Monoclinic Au2GaS3 from first principles

Au2GaS3 was modelled from Au2GaTe3 (Cc) by replacing Te by S.

The geometry is from PBEsol (VASP, 450 eV cutoff) under symmetry constraints. Single-point runs followed with the hybrid HSE06 (VASP). Values from r2SCAN (VASP) and N12 (VASP) follow a separate relaxation.

Computing times, on virtual CPUs of a shared Intel Xeon server
Method | k-points | One run
PBEsol (VASP) | 6×6×5 | 2.7 min on 4 CPUs
N12 (VASP) | 6×6×5 | 2.5 min on 4 CPUs
r2SCAN (VASP) | 6×6×5 | 2.9 min on 8 CPUs
HSE06 (VASP) | 6×6×6 | 99 min on 16 CPUs
One run is the wall time to compute the 12-atom cell from scratch, at fixed geometry with those k-points, plus any analysis of its bands, orbitals and charges, which differs between methods. HSE06 (VASP) takes its exact exchange from every second k-point along each axis.

An atom moved by 1.0 Å as the cell relaxed, so its bonds may not be those that it was built with. A machine-learned potential finds that this structure, once disturbed, distorts and gains at least 15 meV per atom. The formation energy's elemental references include the S8 molecule. HSE06 tends to make a metal's bands too wide and its moments too large, so a GGA is often nearer to measurement. N12 is a nonseparable gradient functional of the Minnesota family, fitted to molecules and solids. The density of states is a broadened average over interpolated bands, and can be 20% or more from the value at the Fermi level itself.

Property | PBEsol | HSE06 | r2SCAN | N12
Formation energy (eV/atom) | −0.188 | n/a | −0.254 | −0.112
Volume per atom (Å³) | 20.89 | n/a | 22.03 | 21.94
Density of states within 0.4 eV of E_F (states/eV per atom) | 0.26 | 0.19 | 0.27 | 0.31

It has no band gap in PBEsol, and the states at the Fermi level are mainly Au d and S p. It has none in HSE06 either. The machine-learned potential MACE-MPA-0 has no result, as it relaxes the crystal to another structure.

The crystal is monoclinic, Cc (No. 9), with a = 7.306 Å, b = 11.729 Å, c = 6.362 Å, β = 113.1°. Its sites are Ga 4a (0.000, 0.5826, 0.494); S 4a (0.363, 0.0743, 0.100), 4a (0.335, 0.3886, 0.077), 4a (0.444, 0.2477, 0.656); Au 4a (0.421, 0.4335, 0.482), 4a (0.123, 0.6935, 0.098).